Relaxed structures: YIn2GaN4

In YIn2GaN4, every Ga atom was replaced by B or Al. Each began in the structure of YIn2GaN4, and the atoms and the lattice relaxed within its symmetry.

YIn2BN4 (I4/mmm), unstable to distortion according to a learned potential, relaxed in PBEsol (VASP):
{"group": "I4/mmm", "cell": {"a": 4.889, "c": 8.046}, "sites": [["B", "2b", 0, 0, 0.5], ["In", "4d", 0, 0.5, 0.25], ["N", "4c", 0, 0.5, 0], ["N", "4e", 0, 0, 0.3118], ["Y", "2a", 0, 0, 0]]}

YIn2AlN4 (I4/mmm), unstable to distortion according to a learned potential, relaxed in PBEsol (VASP):
{"group": "I4/mmm", "cell": {"a": 4.675, "c": 8.878}, "sites": [["Al", "2b", 0, 0, 0.5], ["In", "4d", 0, 0.5, 0.25], ["N", "4c", 0, 0.5, 0], ["N", "4e", 0, 0, 0.2761], ["Y", "2a", 0, 0, 0]]}
